Crystal record: Th2CoAu3 (P-6m2)

Th2CoAu3 was built from ThNi2 (P6/mmm) by replacing Ni by Au, then replacing 25% of the Au by Co in an ordered pattern.

Method
The geometry is from r2SCAN (our DFT code, 500 eV cutoff) under symmetry constraints. Values from PBEsol (our DFT code) and the machine-learned potential PET-OMat-S follow a separate relaxation.

Computing times, on virtual CPUs of a shared Intel Xeon (Granite Rapids) server
Method | k-points | One run
r2SCAN (our DFT code) | 9×9×5 | 2.1 min on 4 CPUs
r2SCAN (VASP) | 9×9×5 | not given
PBEsol (our DFT code) | 9×9×5 | 2.6 min on 2 CPUs
PET-OMat-S | n/a | under 1 s on 1 CPU
One run is the wall time to compute the 6-atom cell from scratch, at fixed geometry with those k-points, plus any analysis of its bands, orbitals and charges, which differs between methods.

A machine-learned potential finds that this structure, once disturbed, distorts and gains at least 89 meV per atom. r2SCAN tends to overstate a metal's moments. The density of states is a broadened average over interpolated bands, and can be 20% or more from the value at the Fermi level itself. Bulk Th2CoAu3 was computed with parallel spins. At its relaxed geometry under PBEsol, one antiparallel start ends about 30 meV per magnetic atom higher, and no other order was tried. That test may not hold for r2SCAN, which finds much larger moments.

Structure
data_Th2CoAu3
_symmetry_space_group_name_H-M 'P-6m2'
_symmetry_Int_Tables_number 187
_cell_length_a 4.65
_cell_length_b 4.65
_cell_length_c 7.104
_cell_angle_alpha 90
_cell_angle_beta 90
_cell_angle_gamma 120
loop_
_atom_site_label
_atom_site_fract_x
_atom_site_fract_y
_atom_site_fract_z
Co1 0.3333 0.6667 0
Au1 0.3333 0.6667 0.5
Au2 0.6667 0.3333 0
Au3 0.6667 0.3333 0.5
Th1 0 0 0.2481

Stability
At 0 K, PET-OMat-S finds it unstable against strain.

Properties
Property | r2SCAN | PBEsol | PET-OMat-S
Formation energy (eV/atom) | −0.506 | −0.453 | −0.488
Spin moment per atom (μB) | 0.23 | 0.16 | n/a
Volume per atom (Å³) | 22.18 | 21.21 | 22.14
Density of states within 0.4 eV of E_F (states/eV per atom) | 0.84 | 1.03 | n/a

It has no band gap in r2SCAN.